Relaxed structures: PtPd7

A uniaxial stress strained PtPd7 along [001]. Positive strain is tensile. The atoms and the rest of the lattice relaxed, so that the only stress is the imposed one.

PtPd7 (Cmmm), relaxed in r2SCAN (VASP):
{"group": "Cmmm", "cell": {"a": 5.522, "b": 11.065, "c": 3.93}, "sites": [["Pd", "2d", 0, 0, 0.5], ["Pd", "4j", 0, 0.2495, 0.5], ["Pd", "8p", 0.249, 0.3753, 0], ["Pt", "2c", 0, 0.5, 0.5]]}

PtPd7 (Cmmm), relaxed in PBEsol (VASP):
{"group": "Cmmm", "cell": {"a": 5.474, "b": 10.958, "c": 3.888}, "sites": [["Pd", "2d", 0, 0, 0.5], ["Pd", "4j", 0, 0.2497, 0.5], ["Pd", "8p", 0.2493, 0.3752, 0], ["Pt", "2c", 0, 0.5, 0.5]]}

PtPd7 (Cmmm), -1.5% uniaxial strain along [001], relaxed in r2SCAN (VASP):
{"group": "Cmmm", "cell": {"a": 5.558, "b": 11.144, "c": 3.871}, "sites": [["Pd", "2d", 0, 0, 0.5], ["Pd", "4j", 0, 0.2493, 0.5], ["Pd", "8p", 0.2489, 0.3752, 0], ["Pt", "2c", 0, 0.5, 0.5]]}

PtPd7 (Cmmm), -1.5% uniaxial strain along [001], relaxed in PBEsol (VASP):
{"group": "Cmmm", "cell": {"a": 5.51, "b": 11.031, "c": 3.83}, "sites": [["Pd", "2d", 0, 0, 0.5], ["Pd", "4j", 0, 0.2496, 0.5], ["Pd", "8p", 0.2492, 0.3752, 0], ["Pt", "2c", 0, 0.5, 0.5]]}

PtPd7 (Cmmm), +1.5% uniaxial strain along [001], relaxed in r2SCAN (VASP):
{"group": "Cmmm", "cell": {"a": 5.49, "b": 10.992, "c": 3.989}, "sites": [["Pd", "2d", 0, 0, 0.5], ["Pd", "4j", 0, 0.2497, 0.5], ["Pd", "8p", 0.2492, 0.3753, 0], ["Pt", "2c", 0, 0.5, 0.5]]}

PtPd7 (Cmmm), +1.5% uniaxial strain along [001], relaxed in PBEsol (VASP):
{"group": "Cmmm", "cell": {"a": 5.441, "b": 10.889, "c": 3.947}, "sites": [["Pd", "2d", 0, 0, 0.5], ["Pd", "4j", 0, 0.2498, 0.5], ["Pd", "8p", 0.2493, 0.3752, 0], ["Pt", "2c", 0, 0.5, 0.5]]}

PtPd7 (Cmmm), +3% uniaxial strain along [001], relaxed in r2SCAN (VASP):
{"group": "Cmmm", "cell": {"a": 5.459, "b": 10.924, "c": 4.048}, "sites": [["Pd", "2d", 0, 0, 0.5], ["Pd", "4j", 0, 0.2499, 0.5], ["Pd", "8p", 0.2492, 0.3753, 0], ["Pt", "2c", 0, 0.5, 0.5]]}

PtPd7 (Cmmm), +3% uniaxial strain along [001], relaxed in PBEsol (VASP):
{"group": "Cmmm", "cell": {"a": 5.411, "b": 10.825, "c": 4.005}, "sites": [["Pd", "2d", 0, 0, 0.5], ["Pd", "4j", 0, 0.2499, 0.5], ["Pd", "8p", 0.2494, 0.3752, 0], ["Pt", "2c", 0, 0.5, 0.5]]}

PtPd7 (Cmmm), +3% uniaxial strain along [001], other dimensions held, relaxed in r2SCAN (VASP):
{"group": "Cmmm", "cell": {"a": 5.522, "b": 11.065, "c": 4.048}, "sites": [["Pd", "2d", 0, 0, 0.5], ["Pd", "4j", 0, 0.25, 0.5], ["Pd", "8p", 0.249, 0.3754, 0], ["Pt", "2c", 0, 0.5, 0.5]]}

PtPd7 (Cmmm), +3% uniaxial strain along [001], other dimensions held, relaxed in PBEsol (VASP):
{"group": "Cmmm", "cell": {"a": 5.474, "b": 10.958, "c": 4.005}, "sites": [["Pd", "2d", 0, 0, 0.5], ["Pd", "4j", 0, 0.25, 0.5], ["Pd", "8p", 0.2492, 0.3753, 0], ["Pt", "2c", 0, 0.5, 0.5]]}
